Relaxed structures: CuSe2O5

In CuSe2O5, one Cu atom in 4 was replaced by Fe or Bi. All runs used one cell of 32 atoms, in which the atoms and the lattice relaxed.

CuSe2O5 (P-1), spin-polarized, relaxed in rev-vdW-DF2 (VASP):
{"group": "P-1", "cell": {"a": 5.089, "b": 6.589, "c": 7.718, "alpha": 70.14, "beta": 89.99, "gamma": 67.29}, "sites": [["Cu", "1d", 0.5, 0, 0], ["Cu", "1f", 0.5, 0, 0.5], ["O", "2i", 0.112, 0.0001, 0.7499], ["O", "2i", 0.1419, 0.2568, 0.3503], ["O", "2i", 0.1425, 0.2561, 0.0024], ["O", "2i", 0.3985, 0.7431, 0.1496], ["O", "2i", 0.3988, 0.7438, 0.4975], ["Se", "2i", 0.0786, 0.712, 0.8314], ["Se", "2i", 0.2094, 0.7119, 0.3314]]}

Fe substituting for Cu in CuSe2O5 (P-1), 1 in 4, spin-polarized, relaxed in rev-vdW-DF2 (VASP):
{"group": "P-1", "cell": {"a": 6.564, "b": 8.203, "c": 9.627, "alpha": 114.9, "beta": 96.72, "gamma": 104.34}, "sites": [["Cu", "1h", 0.5, 0.5, 0.5], ["Cu", "2i", 0.2776, 0.2722, 0.7452], ["Fe", "1a", 0, 0, 0], ["O", "2i", 0.0381, 0.7771, 0.2971], ["O", "2i", 0.1219, 0.8652, 0.8237], ["O", "2i", 0.173, 0.1693, 0.4259], ["O", "2i", 0.2001, 0.9366, 0.1256], ["O", "2i", 0.2376, 0.5016, 0.3736], ["O", "2i", 0.2612, 0.2685, 0.0694], ["O", "2i", 0.2702, 0.0061, 0.6388], ["O", "2i", 0.2961, 0.5383, 0.8622], ["O", "2i", 0.4064, 0.6687, 0.2077], ["O", "2i", 0.4367, 0.6946, 0.6809], ["Se", "2i", 0.0958, 0.8058, 0.6251], ["Se", "2i", 0.1881, 0.4932, 0.1934], ["Se", "2i", 0.2538, 0.9587, 0.3124], ["Se", "2i", 0.4555, 0.7419, 0.8742]]}

Bi substituting for Cu in CuSe2O5 (P-1), 1 in 4, spin-polarized, relaxed in rev-vdW-DF2 (VASP):
{"group": "P-1", "cell": {"a": 6.682, "b": 8.308, "c": 9.858, "alpha": 112.98, "beta": 97.19, "gamma": 104.15}, "sites": [["Bi", "1a", 0, 0, 0], ["Cu", "1h", 0.5, 0.5, 0.5], ["Cu", "2i", 0.264, 0.2588, 0.7354], ["O", "2i", 0.0489, 0.7862, 0.2993], ["O", "2i", 0.1362, 0.8468, 0.8056], ["O", "2i", 0.1757, 0.17, 0.4206], ["O", "2i", 0.2383, 0.5046, 0.3736], ["O", "2i", 0.2503, 0.9463, 0.1462], ["O", "2i", 0.2564, 0.9986, 0.6264], ["O", "2i", 0.2816, 0.2996, 0.0827], ["O", "2i", 0.2859, 0.5169, 0.8601], ["O", "2i", 0.4212, 0.6652, 0.674], ["O", "2i", 0.4242, 0.6879, 0.2272], ["Se", "2i", 0.0903, 0.8008, 0.6149], ["Se", "2i", 0.2043, 0.5153, 0.2048], ["Se", "2i", 0.2682, 0.9663, 0.3274], ["Se", "2i", 0.4373, 0.7124, 0.8603]]}
